Relaxed structures: BiSb3Se4Te2

In BiSb3Se4Te2, one Se atom in 12 (site 2 of 4) was replaced by N, S or Cl. All runs used one cell of 30 atoms, in which the atoms and the lattice relaxed.

BiSb3Se4Te2 (Cm), relaxed in rVV10 (our DFT code):
{"group": "Cm", "cell": {"a": 7.369, "b": 4.251, "c": 19.623, "beta": 97.24}, "sites": [["Bi", "2a", 0.2968, 0.5, 0.3916], ["Sb", "2a", 0.2024, 0.5, 0.1062], ["Sb", "2a", 0.204, 0, 0.6113], ["Sb", "2a", 0.2969, 0, 0.8916], ["Se", "2a", 0.1028, 0, 0.3106], ["Se", "2a", 0.1042, 0.5, 0.8142], ["Se", "2a", 0.3951, 0, 0.1833], ["Se", "2a", 0.3966, 0.5, 0.688], ["Te", "2a", 0.0015, 0.5, 0.5043], ["Te", "2a", 0.4997, 0.5, 0.9988]]}

N substituting for Se (site 2 of 4) in BiSb3Se4Te2 (Cm), 1 in 12, relaxed in rVV10 (our DFT code):
30
Lattice="0.0351 7.2442 0.0165 6.2912 -3.5917 0.0165 -2.1849 -1.2614 -19.5493" pbc="T T T"
Te -0.108 2.346 -19.526
Sb 2.069 3.602 -17.615
Sb -0.058 -0.017 -17.413
Sb 4.162 -0.022 -17.397
Se 4.094 -2.452 -15.905
Se 2.008 1.185 -15.911
Se -0.055 4.758 -15.911
Se 2.046 -1.222 -13.459
Se -0.019 2.397 -13.476
Se 4.171 2.404 -13.442
Sb -0.026 -0.035 -11.936
Sb 4.163 0.016 -11.92
Sb 2.065 3.6 -11.921
Te 4.122 -2.436 -9.784
Te 2.035 1.171 -9.836
Te -0.054 4.789 -9.836
Bi 2.015 -1.244 -7.581
Bi -0.09 2.356 -7.589
Bi 4.136 2.388 -7.565
Se 4.097 -0.074 -5.957
Se -0.136 -0.047 -5.974
Se 2.043 3.588 -5.965
Se 2.102 1.182 -3.658
Se -0.011 4.842 -3.658
N 4.322 -2.321 -2.938
Sb 2.522 -1.31 -2.256
Sb -0.173 2.308 -2.273
Sb 4.332 2.859 -2.239
Te 4.201 0.11 -0.012
Te 0.111 7.196 -0.012

N substituting for Se (site 2 of 4) in BiSb3Se4Te2 (Cm), 1 in 12, relaxed in r2SCAN+D3(BJ) (VASP):
30
Lattice="0.0358 7.0544 0.0088 6.1272 -3.4962 0.0088 -2.0918 -1.2077 -19.7154" pbc="T T T"
Te -0.082 2.297 -19.66
Sb 2.01 3.505 -17.813
Sb -0.05 -0.009 -17.642
Sb 4.064 -0.018 -17.633
Se 4.017 -2.37 -16.138
Se 1.958 1.159 -16.146
Se -0.048 4.633 -16.146
Se 2.028 -1.162 -13.489
Se 0.032 2.363 -13.497
Se 4.105 2.358 -13.481
Sb 0.013 -0.011 -11.985
Sb 4.094 0.037 -11.976
Sb 2.045 3.525 -11.975
Te 4.059 -2.346 -9.884
Te 2.029 1.167 -9.945
Te -0.005 4.691 -9.945
Bi 2 -1.198 -7.712
Bi -0.047 2.317 -7.724
Bi 4.059 2.352 -7.704
Se 4.038 -0.054 -6.126
Se -0.094 -0.014 -6.135
Se 2.039 3.522 -6.115
Se 2.043 1.133 -3.594
Se -0.027 4.72 -3.594
N 4.184 -2.273 -2.9
Sb 2.418 -1.273 -2.226
Sb -0.185 2.238 -2.228
Sb 4.203 2.751 -2.217
Te 4.08 0.089 0.01
Te 0.087 7.006 0.01

S substituting for Se (site 2 of 4) in BiSb3Se4Te2 (Cm), 1 in 12, relaxed in rVV10 (our DFT code):
30
Lattice="0.0024 7.349 0.0032 6.3657 -3.6725 0.0032 -2.1373 -1.234 -19.4427" pbc="T T T"
Sb -0.016 -0.007 -17.355
Sb 4.23 -0.009 -17.352
Sb 2.104 3.664 -17.335
Se 4.221 -2.461 -15.834
Se 2.103 1.225 -15.837
Se -0.008 4.883 -15.837
Se 2.116 -1.223 -13.375
Se 0 2.449 -13.381
Se 4.244 2.445 -13.372
Sb -0.001 -0.005 -11.878
Sb 4.24 0.003 -11.875
Sb 2.114 3.67 -11.876
Te 4.237 -2.452 -9.786
Te 2.117 1.221 -9.799
Te -0.005 4.897 -9.799
Bi 2.113 -1.229 -7.592
Bi -0.01 2.444 -7.596
Bi 4.237 2.445 -7.589
Se -0.021 -0.001 -6.015
Se 4.233 -0.016 -6.012
Se 2.121 3.674 -6.014
Se 2.125 1.225 -3.583
Se 0.002 4.902 -3.583
S 4.251 -2.444 -3.414
Sb 2.155 -1.241 -2.095
Sb -0.037 2.428 -2.097
Sb 4.247 2.489 -2.092
Te 0.019 -0.011 -0.008
Te 4.245 0.024 -0.004
Te 2.107 3.666 0.002

S substituting for Se (site 2 of 4) in BiSb3Se4Te2 (Cm), 1 in 12, relaxed in r2SCAN+D3(BJ) (VASP):
30
Lattice="0.0026 7.1649 0.0009 6.2063 -3.5802 0.0009 -2.0734 -1.1971 -19.6345" pbc="T T T"
Sb -0.002 0.002 -17.587
Sb 4.139 -0.002 -17.586
Sb 2.064 3.58 -17.583
Se 4.131 -2.391 -16.098
Se 2.063 1.202 -16.101
Se 0.005 4.767 -16.101
Se 2.063 -1.191 -13.41
Se 0.003 2.39 -13.413
Se 4.139 2.384 -13.409
Sb 0.001 -0.004 -11.938
Sb 4.135 0.004 -11.937
Sb 2.063 3.579 -11.938
Te 4.134 -2.389 -9.892
Te 2.067 1.192 -9.907
Te -0.002 4.775 -9.907
Bi 2.064 -1.197 -7.727
Bi -0.007 2.384 -7.729
Bi 4.134 2.388 -7.726
Se -0.016 0.002 -6.169
Se 4.132 -0.014 -6.168
Se 2.074 3.585 -6.168
Se 2.073 1.193 -3.52
Se 0.002 4.78 -3.52
S 4.147 -2.381 -3.349
Sb -0.03 2.371 -2.05
Sb 2.101 -1.204 -2.049
Sb 4.146 2.423 -2.048
Te 0.017 -0.008 -0.006
Te 4.14 0.02 -0.006
Te 2.059 3.577 0.002

Cl substituting for Se (site 2 of 4) in BiSb3Se4Te2 (Cm), 1 in 12, relaxed in rVV10 (our DFT code):
30
Lattice="-0.0155 7.4363 0.0093 6.4322 -3.7316 0.0093 -2.1807 -1.259 -19.3674" pbc="T T T"
Sb -0.037 -0.035 -17.299
Sb 4.234 -0.024 -17.29
Sb 2.104 3.696 -17.034
Se 4.255 -2.507 -15.77
Se 2.108 1.189 -15.772
Se -0.066 4.953 -15.772
Se 2.122 -1.263 -13.292
Se -0.025 2.467 -13.31
Se 4.25 2.46 -13.283
Sb -0.028 -0.015 -11.83
Sb 4.257 -0.026 -11.82
Sb 2.11 3.7 -11.814
Te 4.264 -2.502 -9.777
Te 2.118 1.216 -9.769
Te -0.037 4.949 -9.769
Bi 2.118 -1.251 -7.582
Bi -0.025 2.467 -7.59
Bi 4.258 2.451 -7.573
Se -0.021 -0.011 -6.045
Se 4.263 -0.022 -6.036
Se 2.103 3.696 -6.044
Cl 4.285 -2.489 -3.454
Se 2.144 1.241 -3.535
Se -0.003 4.959 -3.535
Sb 2.005 -1.166 -2.029
Sb 4.276 2.31 -2.02
Sb 0.141 2.563 -2.008
Te 2.136 3.715 -0.052
Te 0.007 0 -0.047
Te 4.286 -0.003 -0.037

Cl substituting for Se (site 2 of 4) in BiSb3Se4Te2 (Cm), 1 in 12, relaxed in r2SCAN+D3(BJ) (VASP):
30
Lattice="-0.0396 7.2652 0.0124 6.2721 -3.6669 0.0124 -2.1316 -1.2307 -19.5291" pbc="T T T"
Sb -0.042 -0.043 -17.511
Sb 4.11 -0.038 -17.499
Sb 2.038 3.606 -17.225
Se 4.144 -2.466 -15.995
Se 2.054 1.123 -16.004
Se -0.104 4.861 -16.004
Se 2.056 -1.253 -13.323
Se -0.045 2.403 -13.339
Se 4.111 2.385 -13.31
Sb -0.042 -0.021 -11.879
Sb 4.129 -0.049 -11.866
Sb 2.028 3.6 -11.864
Te 4.154 -2.46 -9.862
Te 2.05 1.178 -9.853
Te -0.059 4.831 -9.853
Bi 2.067 -1.229 -7.701
Bi -0.029 2.412 -7.704
Bi 4.137 2.381 -7.689
Se -0.015 -0.01 -6.173
Se 4.152 -0.031 -6.161
Se 2.043 3.609 -6.165
Se 2.074 1.198 -3.452
Se -0.03 4.841 -3.452
Cl 4.196 -2.436 -3.426
Sb 1.938 -1.16 -1.978
Sb 4.132 2.236 -1.965
Sb 0.112 2.494 -1.947
Te 6.26 -3.658 -0.015
Te 4.17 -0.038 -0.015
Te 2.077 3.628 -0.041
